Relaxed structures: Pb5SnTe6

Biaxial strain was applied to Pb5SnTe6 in the (100) plane. Positive strain is tensile. Indices refer to the conventional cell of the ordered crystal (C2/m). On the cubic axes of the simpler crystal in which Sn and Pb aren't told apart, (100) is of the type {111}. The atoms and the rest of the lattice relaxed, so that the only stress is the imposed one.

Pb5SnTe6 (C2/m), relaxed in N12 (VASP):
{"group": "C2/m", "cell": {"a": 7.913, "b": 13.707, "c": 7.914, "beta": 109.48}, "sites": [["Pb", "2a", 0, 0, 0], ["Pb", "4g", 0, 0.3315, 0], ["Pb", "4h", 0, 0.1661, 0.5], ["Sn", "2d", 0, 0.5, 0.5], ["Te", "4i", 0.2449, 0.5, 0.2512], ["Te", "8j", 0.2459, 0.336, 0.7462]]}

Pb5SnTe6 (C2/m), relaxed in r2SCAN+rVV10 (our DFT code):
{"group": "C2/m", "cell": {"a": 7.917, "b": 13.712, "c": 7.918, "beta": 109.47}, "sites": [["Pb", "2a", 0, 0, 0], ["Pb", "4g", 0, 0.3315, 0], ["Pb", "4h", 0, 0.1661, 0.5], ["Sn", "2d", 0, 0.5, 0.5], ["Te", "4i", 0.2453, 0.5, 0.251], ["Te", "8j", 0.2462, 0.3357, 0.7464]]}

Pb5SnTe6 (C2/m), relaxed in HISS (our DFT code):
{"group": "C2/m", "cell": {"a": 7.933, "b": 13.733, "c": 7.931, "beta": 109.45}, "sites": [["Pb", "2a", 0, 0, 0], ["Pb", "4g", 0, 0.3322, 0], ["Pb", "4h", 0, 0.1664, 0.5], ["Sn", "2d", 0, 0.5, 0.5], ["Te", "4i", 0.2458, 0.5, 0.2512], ["Te", "8j", 0.2466, 0.3356, 0.7467]]}

Pb5SnTe6 (C2/m), relaxed in rev-vdW-DF2 (CP2K):
{"group": "C2/m", "cell": {"a": 8.043, "b": 13.936, "c": 8.046, "beta": 109.48}, "sites": [["Pb", "2a", 0, 0, 0], ["Pb", "4g", 0, 0.3317, 0], ["Pb", "4h", 0, 0.166, 0.5], ["Sn", "2d", 0, 0.5, 0.5], ["Te", "4i", 0.2463, 0.5, 0.2507], ["Te", "8j", 0.2471, 0.3352, 0.7472]]}

Pb5SnTe6 (C2/m), +0.75% biaxial strain in the (100) plane, relaxed in HSE06 (our DFT code):
{"group": "C2/m", "cell": {"a": 7.906, "b": 13.868, "c": 8.011, "beta": 109.72}, "sites": [["Pb", "2a", 0, 0, 0], ["Pb", "4g", 0, 0.3319, 0], ["Pb", "4h", 0, 0.1662, 0.5], ["Sn", "2d", 0, 0.5, 0.5], ["Te", "4i", 0.2455, 0.5, 0.2513], ["Te", "8j", 0.2464, 0.3357, 0.7466]]}

Pb5SnTe6 (C2/m), +0.75% biaxial strain in the (100) plane, relaxed in PBEsol (our DFT code):
{"group": "C2/m", "cell": {"a": 7.812, "b": 13.717, "c": 7.921, "beta": 109.75}, "sites": [["Pb", "2a", 0, 0, 0], ["Pb", "4g", 0, 0.3312, 0], ["Pb", "4h", 0, 0.1658, 0.5], ["Sn", "2d", 0, 0.5, 0.5], ["Te", "4i", 0.245, 0.5, 0.251], ["Te", "8j", 0.2461, 0.3358, 0.7463]]}

Pb5SnTe6 (C2/m), +0.75% biaxial strain in the (100) plane, relaxed in r2SCAN (our DFT code):
{"group": "C2/m", "cell": {"a": 7.925, "b": 13.909, "c": 8.031, "beta": 109.74}, "sites": [["Pb", "2a", 0, 0, 0], ["Pb", "4g", 0, 0.3319, 0], ["Pb", "4h", 0, 0.1662, 0.5], ["Sn", "2d", 0, 0.5, 0.5], ["Te", "4i", 0.2456, 0.5, 0.2513], ["Te", "8j", 0.2464, 0.3357, 0.7466]]}

Pb5SnTe6 (C2/m), +0.75% biaxial strain in the (100) plane, relaxed in N12 (VASP):
{"group": "C2/m", "cell": {"a": 7.867, "b": 13.809, "c": 7.973, "beta": 109.74}, "sites": [["Pb", "2a", 0, 0, 0], ["Pb", "4g", 0, 0.3315, 0], ["Pb", "4h", 0, 0.166, 0.5], ["Sn", "2d", 0, 0.5, 0.5], ["Te", "4i", 0.245, 0.5, 0.2513], ["Te", "8j", 0.246, 0.3359, 0.7463]]}

Pb5SnTe6 (C2/m), +0.75% biaxial strain in the (100) plane, relaxed in r2SCAN+rVV10 (our DFT code):
{"group": "C2/m", "cell": {"a": 7.869, "b": 13.816, "c": 7.977, "beta": 109.74}, "sites": [["Pb", "2a", 0, 0, 0], ["Pb", "4g", 0, 0.3316, 0], ["Pb", "4h", 0, 0.1661, 0.5], ["Sn", "2d", 0, 0.5, 0.5], ["Te", "4i", 0.2454, 0.5, 0.2511], ["Te", "8j", 0.2463, 0.3357, 0.7465]]}

Pb5SnTe6 (C2/m), +0.75% biaxial strain in the (100) plane, relaxed in HISS (our DFT code):
{"group": "C2/m", "cell": {"a": 7.888, "b": 13.832, "c": 7.991, "beta": 109.71}, "sites": [["Pb", "2a", 0, 0, 0], ["Pb", "4g", 0, 0.3322, 0], ["Pb", "4h", 0, 0.1664, 0.5], ["Sn", "2d", 0, 0.5, 0.5], ["Te", "4i", 0.2459, 0.5, 0.2513], ["Te", "8j", 0.2467, 0.3356, 0.7468]]}

Pb5SnTe6 (C2/m), +1.5% biaxial strain in the (100) plane, relaxed in HSE06 (our DFT code):
{"group": "C2/m", "cell": {"a": 7.86, "b": 13.971, "c": 8.071, "beta": 110.0}, "sites": [["Pb", "2a", 0, 0, 0], ["Pb", "4g", 0, 0.3319, 0], ["Pb", "4h", 0, 0.1662, 0.5], ["Sn", "2d", 0, 0.5, 0.5], ["Te", "4i", 0.2456, 0.5, 0.2514], ["Te", "8j", 0.2465, 0.3357, 0.7467]]}

Pb5SnTe6 (C2/m), +1.5% biaxial strain in the (100) plane, relaxed in PBEsol (our DFT code):
{"group": "C2/m", "cell": {"a": 7.762, "b": 13.82, "c": 7.98, "beta": 110.03}, "sites": [["Pb", "2a", 0, 0, 0], ["Pb", "4g", 0, 0.3312, 0], ["Pb", "4h", 0, 0.1658, 0.5], ["Sn", "2d", 0, 0.5, 0.5], ["Te", "4i", 0.2451, 0.5, 0.251], ["Te", "8j", 0.2462, 0.3358, 0.7464]]}

Pb5SnTe6 (C2/m), +1.5% biaxial strain in the (100) plane, relaxed in r2SCAN (our DFT code):
{"group": "C2/m", "cell": {"a": 7.879, "b": 14.013, "c": 8.091, "beta": 110.01}, "sites": [["Pb", "2a", 0, 0, 0], ["Pb", "4g", 0, 0.3319, 0], ["Pb", "4h", 0, 0.1662, 0.5], ["Sn", "2d", 0, 0.5, 0.5], ["Te", "4i", 0.2457, 0.5, 0.2514], ["Te", "8j", 0.2465, 0.3357, 0.7467]]}

Pb5SnTe6 (C2/m), +1.5% biaxial strain in the (100) plane, relaxed in N12 (VASP):
{"group": "C2/m", "cell": {"a": 7.82, "b": 13.911, "c": 8.033, "beta": 110.02}, "sites": [["Pb", "2a", 0, 0, 0], ["Pb", "4g", 0, 0.3315, 0], ["Pb", "4h", 0, 0.1659, 0.5], ["Sn", "2d", 0, 0.5, 0.5], ["Te", "4i", 0.245, 0.5, 0.2514], ["Te", "8j", 0.2461, 0.3359, 0.7463]]}

Pb5SnTe6 (C2/m), +1.5% biaxial strain in the (100) plane, relaxed in r2SCAN+rVV10 (our DFT code):
{"group": "C2/m", "cell": {"a": 7.821, "b": 13.919, "c": 8.036, "beta": 110.03}, "sites": [["Pb", "2a", 0, 0, 0], ["Pb", "4g", 0, 0.3316, 0], ["Pb", "4h", 0, 0.1661, 0.5], ["Sn", "2d", 0, 0.5, 0.5], ["Te", "4i", 0.2455, 0.5, 0.2512], ["Te", "8j", 0.2464, 0.3357, 0.7466]]}

Pb5SnTe6 (C2/m), +1.5% biaxial strain in the (100) plane, relaxed in HISS (our DFT code):
{"group": "C2/m", "cell": {"a": 7.844, "b": 13.935, "c": 8.05, "beta": 109.98}, "sites": [["Pb", "2a", 0, 0, 0], ["Pb", "4g", 0, 0.3323, 0], ["Pb", "4h", 0, 0.1664, 0.5], ["Sn", "2d", 0, 0.5, 0.5], ["Te", "4i", 0.246, 0.5, 0.2513], ["Te", "8j", 0.2468, 0.3355, 0.7469]]}

Pb5SnTe6 (C2/m), +2.25% biaxial strain in the (100) plane, relaxed in HSE06 (our DFT code):
{"group": "C2/m", "cell": {"a": 7.815, "b": 14.074, "c": 8.131, "beta": 110.27}, "sites": [["Pb", "2a", 0, 0, 0], ["Pb", "4g", 0, 0.3319, 0], ["Pb", "4h", 0, 0.1661, 0.5], ["Sn", "2d", 0, 0.5, 0.5], ["Te", "4i", 0.2457, 0.5, 0.2515], ["Te", "8j", 0.2466, 0.3357, 0.7468]]}

Pb5SnTe6 (C2/m), +2.25% biaxial strain in the (100) plane, relaxed in PBEsol (our DFT code):
{"group": "C2/m", "cell": {"a": 7.713, "b": 13.922, "c": 8.039, "beta": 110.32}, "sites": [["Pb", "2a", 0, 0, 0], ["Pb", "4g", 0, 0.3313, 0], ["Pb", "4h", 0, 0.1658, 0.5], ["Sn", "2d", 0, 0.5, 0.5], ["Te", "4i", 0.2452, 0.5, 0.2512], ["Te", "8j", 0.2463, 0.3358, 0.7465]]}

Pb5SnTe6 (C2/m), +2.25% biaxial strain in the (100) plane, relaxed in r2SCAN (our DFT code):
{"group": "C2/m", "cell": {"a": 7.833, "b": 14.116, "c": 8.151, "beta": 110.29}, "sites": [["Pb", "2a", 0, 0, 0], ["Pb", "4g", 0, 0.332, 0], ["Pb", "4h", 0, 0.1662, 0.5], ["Sn", "2d", 0, 0.5, 0.5], ["Te", "4i", 0.2458, 0.5, 0.2515], ["Te", "8j", 0.2466, 0.3357, 0.7468]]}

Pb5SnTe6 (C2/m), +2.25% biaxial strain in the (100) plane, relaxed in N12 (VASP):
{"group": "C2/m", "cell": {"a": 7.773, "b": 14.014, "c": 8.092, "beta": 110.3}, "sites": [["Pb", "2a", 0, 0, 0], ["Pb", "4g", 0, 0.3315, 0], ["Pb", "4h", 0, 0.1658, 0.5], ["Sn", "2d", 0, 0.5, 0.5], ["Te", "4i", 0.2451, 0.5, 0.2515], ["Te", "8j", 0.2461, 0.3359, 0.7464]]}

Pb5SnTe6 (C2/m), +2.25% biaxial strain in the (100) plane, relaxed in r2SCAN+rVV10 (our DFT code):
{"group": "C2/m", "cell": {"a": 7.772, "b": 14.022, "c": 8.096, "beta": 110.31}, "sites": [["Pb", "2a", 0, 0, 0], ["Pb", "4g", 0, 0.3317, 0], ["Pb", "4h", 0, 0.166, 0.5], ["Sn", "2d", 0, 0.5, 0.5], ["Te", "4i", 0.2456, 0.5, 0.2513], ["Te", "8j", 0.2465, 0.3357, 0.7467]]}

Pb5SnTe6 (C2/m), +2.25% biaxial strain in the (100) plane, relaxed in HISS (our DFT code):
{"group": "C2/m", "cell": {"a": 7.8, "b": 14.038, "c": 8.11, "beta": 110.26}, "sites": [["Pb", "2a", 0, 0, 0], ["Pb", "4g", 0, 0.3323, 0], ["Pb", "4h", 0, 0.1663, 0.5], ["Sn", "2d", 0, 0.5, 0.5], ["Te", "4i", 0.2461, 0.5, 0.2514], ["Te", "8j", 0.2469, 0.3355, 0.747]]}

Pb5SnTe6 (C2/m), +2.25% biaxial strain in the (100) plane, relaxed in rev-vdW-DF2 (CP2K):
{"group": "C2/m", "cell": {"a": 7.901, "b": 14.247, "c": 8.226, "beta": 110.3}, "sites": [["Pb", "2a", 0, 0, 0], ["Pb", "4g", 0, 0.3317, 0], ["Pb", "4h", 0, 0.1659, 0.5], ["Sn", "2d", 0, 0.5, 0.5], ["Te", "4i", 0.2465, 0.5, 0.2511], ["Te", "8j", 0.2473, 0.3352, 0.7474]]}

Pb5SnTe6 (C2/m), +2.25% biaxial strain in the (100) plane, other dimensions held, relaxed in HSE06 (our DFT code):
{"group": "C2/m", "cell": {"a": 7.972, "b": 14.074, "c": 8.131, "beta": 109.85}, "sites": [["Pb", "2a", 0, 0, 0], ["Pb", "4g", 0, 0.3324, 0], ["Pb", "4h", 0, 0.1665, 0.5], ["Sn", "2d", 0, 0.5, 0.5], ["Te", "4i", 0.2459, 0.5, 0.2515], ["Te", "8j", 0.2466, 0.3356, 0.7468]]}

Pb5SnTe6 (C2/m), +2.25% biaxial strain in the (100) plane, other dimensions held, relaxed in PBEsol (our DFT code):
{"group": "C2/m", "cell": {"a": 7.88, "b": 13.922, "c": 8.039, "beta": 109.87}, "sites": [["Pb", "2a", 0, 0, 0], ["Pb", "4g", 0, 0.3317, 0], ["Pb", "4h", 0, 0.1661, 0.5], ["Sn", "2d", 0, 0.5, 0.5], ["Te", "4i", 0.2455, 0.5, 0.2513], ["Te", "8j", 0.2464, 0.3357, 0.7466]]}

Pb5SnTe6 (C2/m), +2.25% biaxial strain in the (100) plane, other dimensions held, relaxed in r2SCAN (our DFT code):
{"group": "C2/m", "cell": {"a": 7.992, "b": 14.116, "c": 8.151, "beta": 109.87}, "sites": [["Pb", "2a", 0, 0, 0], ["Pb", "4g", 0, 0.3324, 0], ["Pb", "4h", 0, 0.1665, 0.5], ["Sn", "2d", 0, 0.5, 0.5], ["Te", "4i", 0.2459, 0.5, 0.2516], ["Te", "8j", 0.2467, 0.3356, 0.7469]]}

Pb5SnTe6 (C2/m), +2.25% biaxial strain in the (100) plane, other dimensions held, relaxed in N12 (VASP):
{"group": "C2/m", "cell": {"a": 7.934, "b": 14.014, "c": 8.092, "beta": 109.88}, "sites": [["Pb", "2a", 0, 0, 0], ["Pb", "4g", 0, 0.3323, 0], ["Pb", "4h", 0, 0.1664, 0.5], ["Sn", "2d", 0, 0.5, 0.5], ["Te", "4i", 0.2455, 0.5, 0.2516], ["Te", "8j", 0.2463, 0.3358, 0.7466]]}

Pb5SnTe6 (C2/m), +2.25% biaxial strain in the (100) plane, other dimensions held, relaxed in r2SCAN+rVV10 (our DFT code):
{"group": "C2/m", "cell": {"a": 7.938, "b": 14.022, "c": 8.096, "beta": 109.87}, "sites": [["Pb", "2a", 0, 0, 0], ["Pb", "4g", 0, 0.3321, 0], ["Pb", "4h", 0, 0.1663, 0.5], ["Sn", "2d", 0, 0.5, 0.5], ["Te", "4i", 0.2458, 0.5, 0.2514], ["Te", "8j", 0.2466, 0.3356, 0.7468]]}

Pb5SnTe6 (C2/m), +2.25% biaxial strain in the (100) plane, other dimensions held, relaxed in HISS (our DFT code):
{"group": "C2/m", "cell": {"a": 7.953, "b": 14.038, "c": 8.11, "beta": 109.84}, "sites": [["Pb", "2a", 0, 0, 0], ["Pb", "4g", 0, 0.3328, 0], ["Pb", "4h", 0, 0.1667, 0.5], ["Sn", "2d", 0, 0.5, 0.5], ["Te", "4i", 0.2462, 0.5, 0.2514], ["Te", "8j", 0.2469, 0.3355, 0.747]]}
